Relaxed structures: Np4SO3

The amount of Ta in Np4SO3 was varied, by putting it in place of one Np atom (next to 4 O and 2 S) in cells of 32, 16 and 8 atoms. In each cell the atoms and the lattice relaxed.

Ta substituting for Np (next to 4 O and 2 S) in Np4SO3 (Pm-3m), 6.25% Ta, spin-polarized, relaxed in PBEsol:
{"group": "Fmm2", "cell": {"a": 9.769, "b": 14.126, "c": 14.147}, "sites": [["Np", "4a", 0, 0, 0.2563], ["Np", "4a", 0, 0, 0.4987], ["Np", "4a", 0, 0, 0.7466], ["Np", "8c", 0, 0.2437, 0.2455], ["Np", "8c", 0, 0.2465, 0.4957], ["Np", "16e", 0.2411, 0.1255, 0.8741], ["Np", "16e", 0.2498, 0.1246, 0.6238], ["O", "8b", 0.25, 0.25, 0.4999], ["O", "8c", 0, 0.1233, 0.1248], ["O", "8c", 0, 0.1249, 0.3742], ["O", "8c", 0, 0.1271, 0.6241], ["O", "8c", 0, 0.1405, 0.8568], ["O", "8d", 0.2475, 0, 0.7518], ["S", "8b", 0.25, 0.25, 0.2485], ["S", "8d", 0.2367, 0, 0.9983], ["Ta", "4a", 0, 0, 0.0429]]}

Ta substituting for Np (next to 4 O and 2 S) in Np4SO3 (Pm-3m), 12.5% Ta, spin-polarized, relaxed in PBEsol:
16
Lattice="-3.5974 3.5531 -4.7871 3.5974 3.5531 -4.7871 -3.5974 -3.5531 -4.7871" pbc="T T T"
S -3.585 3.557 -12.094
Np -3.672 0.004 -9.562
Ta -0.729 0.004 -9.562
O -1.83 1.796 -9.562
O -5.111 2.012 -9.562
Np -3.449 3.557 -9.562
O -3.665 0.004 -7.159
O -0.068 3.557 -7.178
Np -1.804 -1.759 -7.11
Np -1.804 1.766 -7.11
S -3.585 3.557 -7.029
Np -3.51 0.004 -4.775
O -1.513 1.549 -4.775
O 1.767 1.764 -4.775
Np -1.804 -1.759 -2.439
Np -1.804 1.766 -2.439

Ta substituting for Np (next to 4 O and 2 S) in Np4SO3 (Pm-3m), 25% Ta, spin-polarized, relaxed in PBEsol:
8
Lattice="3.5368 -3.6263 0 3.5368 3.6263 0 0 0 4.6962" pbc="T T T"
Np 1.803 -1.843 2.335
S 0.08 -0.015 2.335
O 3.483 -0.015 2.335
Np 1.803 1.813 2.335
O 1.988 -1.968 4.683
Np 3.569 -0.015 4.683
Ta 6.691 -0.015 4.683
O 1.988 1.939 4.683
